Orthorhombic AgPtCuAl5 from first principles

This crystal was modelled from Ag2CuAl5 (Cmmm; itself made from Al by substitution) by replacing 50% of the Ag by Pt in an ordered pattern.

r2SCAN: meta-GGA DFT (VASP), gave the structure
MACE-MPA-0: machine-learned potential, relaxed for itself

Computing times, on virtual CPUs of a shared Intel Xeon server
Method | k-points | One run
r2SCAN (VASP) | 6×6×6 | not given
r2SCAN (GPAW) | 6×6×6 | 7.2 min on 8 CPUs
MS-B86bl (VASP) | 6×6×6 | not given
MACE-MPA-0 | n/a | under 1 s on 1 CPU
One run is the wall time to compute the 16-atom cell from scratch, at fixed geometry with those k-points, plus any analysis of its bands, orbitals and charges, which differs between methods.

The density of states is a broadened average over interpolated bands, and can be 20% or more from the value at the Fermi level itself.

Formation energy (eV/atom): r2SCAN gives −0.240, MACE-MPA-0 gives −0.245
Volume per atom (Å³): r2SCAN gives 15.00, MACE-MPA-0 gives 15.39
Density of states within 0.4 eV of E_F (states/eV per atom): r2SCAN gives 0.35

It has no band gap in r2SCAN.

At 0 K, MACE-MPA-0 finds it unstable against strain. Its r2SCAN energy of mixing from Ag2CuAl5 and Pt2CuAl5 in the Cmmm structure is +6 meV/atom.

The crystal is orthorhombic, Cmcm (No. 63), with a = 5.602 Å, b = 15.240 Å, c = 5.622 Å. Its sites are Al 16h (0.254, 0.3745, 0.001), 4c (0, 0.5025, 1/4); Cu 4c (0, 0.0064, 3/4); Pt 4c (0, 0.2476, 1/4); Ag 4c (0, 0.7481, 1/4).